Relaxed structures: Hf3AlN

In Hf3AlN, every N atom was replaced by P or As. Each began in the structure of Hf3AlN, and the atoms and the lattice relaxed within its symmetry.

Hf3AlP (Cmcm), relaxed in PBEsol:
{"group": "Cmcm", "cell": {"a": 3.547, "b": 11.469, "c": 9.485}, "sites": [["Al", "4c", 0, 0.2538, 0.25], ["Hf", "4c", 0, 0.0528, 0.75], ["Hf", "8f", 0, 0.3551, 0.5548], ["P", "4a", 0, 0, 0]]}

Hf3AlP (Cmcm), relaxed in HSE06:
{"group": "Cmcm", "cell": {"a": 3.555, "b": 11.696, "c": 9.527}, "sites": [["Al", "4c", 0, 0.2544, 0.25], ["Hf", "4c", 0, 0.053, 0.75], ["Hf", "8f", 0, 0.3568, 0.5549], ["P", "4a", 0, 0, 0]]}

Hf3AlAs (Cmcm), unstable to distortion according to a learned potential, relaxed in PBEsol:
{"group": "Cmcm", "cell": {"a": 3.524, "b": 12.39, "c": 9.358}, "sites": [["Al", "4c", 0, 0.2436, 0.25], ["As", "4a", 0, 0, 0], ["Hf", "4c", 0, 0.0799, 0.75], ["Hf", "8f", 0, 0.3473, 0.5389]]}

Hf3AlAs (Cmcm), unstable to distortion according to a learned potential, relaxed in HSE06:
{"group": "Cmcm", "cell": {"a": 3.531, "b": 12.578, "c": 9.418}, "sites": [["Al", "4c", 0, 0.2463, 0.25], ["As", "4a", 0, 0, 0], ["Hf", "4c", 0, 0.0775, 0.75], ["Hf", "8f", 0, 0.3476, 0.5402]]}

Hf3AlAs (Cmcm), unstable to distortion according to a learned potential, relaxed in HISS:
{"group": "Cmcm", "cell": {"a": 3.521, "b": 12.558, "c": 9.394}, "sites": [["Al", "4c", 0, 0.2471, 0.25], ["As", "4a", 0, 0, 0], ["Hf", "4c", 0, 0.0767, 0.75], ["Hf", "8f", 0, 0.3479, 0.5408]]}
